Relaxed structures: Pb2Zr2Se3Te3

In Pb2Zr2Se3Te3, every Pb atom was replaced by Ca or Sr. Each began in the structure of Pb2Zr2Se3Te3, and the atoms and the lattice relaxed within its symmetry.

Pb2Zr2Se3Te3 (Amm2), unstable to distortion according to a learned potential, relaxed in rev-vdW-DF2 (VASP):
{"group": "Amm2", "cell": {"a": 6.494, "b": 7.492, "c": 13.374}, "sites": [["Pb", "2a", 0, 0, 0.4016], ["Pb", "2b", 0.5, 0, 0.724], ["Se", "2b", 0.5, 0, 0.1481], ["Se", "4d", 0, 0.2464, 0.5699], ["Te", "2a", 0, 0, 0.807], ["Te", "4e", 0.5, 0.2303, 0.3913], ["Zr", "4c", 0.2484, 0, 0.9985]]}

Ca2Zr2Se3Te3 (Amm2), unstable to distortion according to a learned potential, relaxed in rev-vdW-DF2 (VASP):
{"group": "Amm2", "cell": {"a": 6.418, "b": 7.065, "c": 13.627}, "sites": [["Ca", "2a", 0, 0, 0.3975], ["Ca", "2b", 0.5, 0, 0.7092], ["Se", "2b", 0.5, 0, 0.1521], ["Se", "4d", 0, 0.2329, 0.5725], ["Te", "2a", 0, 0, 0.8121], ["Te", "4e", 0.5, 0.2267, 0.3907], ["Zr", "4c", 0.2456, 0, 0.0014]]}

Sr2Zr2Se3Te3 (Amm2), unstable to distortion according to a learned potential, relaxed in rev-vdW-DF2 (VASP):
{"group": "Amm2", "cell": {"a": 6.438, "b": 7.125, "c": 13.295}, "sites": [["Se", "2b", 0.5, 0, 0.1627], ["Se", "4d", 0, 0.2323, 0.58], ["Sr", "2a", 0, 0, 0.376], ["Sr", "2b", 0.5, 0, 0.6715], ["Te", "2a", 0, 0, 0.818], ["Te", "4e", 0.5, 0.2291, 0.3976], ["Zr", "4c", 0.2447, 0, 0.0083]]}

Ca2Zr2Se3Te3 (Amm2), held on the lattice of Pb2Zr2Se3Te3, relaxed in rev-vdW-DF2 (VASP):
{"group": "Amm2", "cell": {"a": 6.493, "b": 7.492, "c": 13.372}, "sites": [["Ca", "2a", 0, 0, 0.4033], ["Ca", "2b", 0.5, 0, 0.719], ["Se", "2b", 0.5, 0, 0.1496], ["Se", "4d", 0, 0.2461, 0.5696], ["Te", "2a", 0, 0, 0.8066], ["Te", "4e", 0.5, 0.2291, 0.393], ["Zr", "4c", 0.2473, 0, 0.9982]]}
